Relaxed structures: PbMoO3

Hydrostatic pressure was applied to PbMoO3. The atoms and the lattice relaxed at each pressure.

PbMoO3 (Pm-3m), unstable to distortion according to a learned potential, relaxed in r2SCAN+rVV10 (VASP):
{"group": "Pm-3m", "cell": {"a": 3.988}, "sites": [["Mo", "1a", 0, 0, 0], ["O", "3d", 0, 0, 0.5], ["Pb", "1b", 0.5, 0.5, 0.5]]}

PbMoO3 (Pm-3m), at 2 GPa, relaxed in PBEsol (VASP):
{"group": "Pm-3m", "cell": {"a": 3.962}, "sites": [["Mo", "1a", 0, 0, 0], ["O", "3d", 0, 0, 0.5], ["Pb", "1b", 0.5, 0.5, 0.5]]}

PbMoO3 (Pm-3m), at 2 GPa, relaxed in PBE (Quantum ESPRESSO):
{"group": "Pm-3m", "cell": {"a": 4.005}, "sites": [["Mo", "1a", 0, 0, 0], ["O", "3d", 0, 0, 0.5], ["Pb", "1b", 0.5, 0.5, 0.5]]}

PbMoO3 (Pm-3m), at 2 GPa, relaxed in r2SCAN+rVV10 (VASP):
{"group": "Pm-3m", "cell": {"a": 3.976}, "sites": [["Mo", "1a", 0, 0, 0], ["O", "3d", 0, 0, 0.5], ["Pb", "1b", 0.5, 0.5, 0.5]]}

PbMoO3 (Pm-3m), at 4 GPa, relaxed in PBEsol (VASP):
{"group": "Pm-3m", "cell": {"a": 3.95}, "sites": [["Mo", "1a", 0, 0, 0], ["O", "3d", 0, 0, 0.5], ["Pb", "1b", 0.5, 0.5, 0.5]]}

PbMoO3 (Pm-3m), at 4 GPa, relaxed in PBE (Quantum ESPRESSO):
{"group": "Pm-3m", "cell": {"a": 3.992}, "sites": [["Mo", "1a", 0, 0, 0], ["O", "3d", 0, 0, 0.5], ["Pb", "1b", 0.5, 0.5, 0.5]]}

PbMoO3 (Pm-3m), at 4 GPa, relaxed in r2SCAN+rVV10 (VASP):
{"group": "Pm-3m", "cell": {"a": 3.964}, "sites": [["Mo", "1a", 0, 0, 0], ["O", "3d", 0, 0, 0.5], ["Pb", "1b", 0.5, 0.5, 0.5]]}

PbMoO3 (Pm-3m), at 6 GPa, relaxed in PBEsol (VASP):
{"group": "Pm-3m", "cell": {"a": 3.939}, "sites": [["Mo", "1a", 0, 0, 0], ["O", "3d", 0, 0, 0.5], ["Pb", "1b", 0.5, 0.5, 0.5]]}

PbMoO3 (Pm-3m), at 6 GPa, relaxed in PBE (Quantum ESPRESSO):
{"group": "Pm-3m", "cell": {"a": 3.979}, "sites": [["Mo", "1a", 0, 0, 0], ["O", "3d", 0, 0, 0.5], ["Pb", "1b", 0.5, 0.5, 0.5]]}

PbMoO3 (Pm-3m), at 6 GPa, relaxed in r2SCAN+rVV10 (VASP):
{"group": "Pm-3m", "cell": {"a": 3.953}, "sites": [["Mo", "1a", 0, 0, 0], ["O", "3d", 0, 0, 0.5], ["Pb", "1b", 0.5, 0.5, 0.5]]}
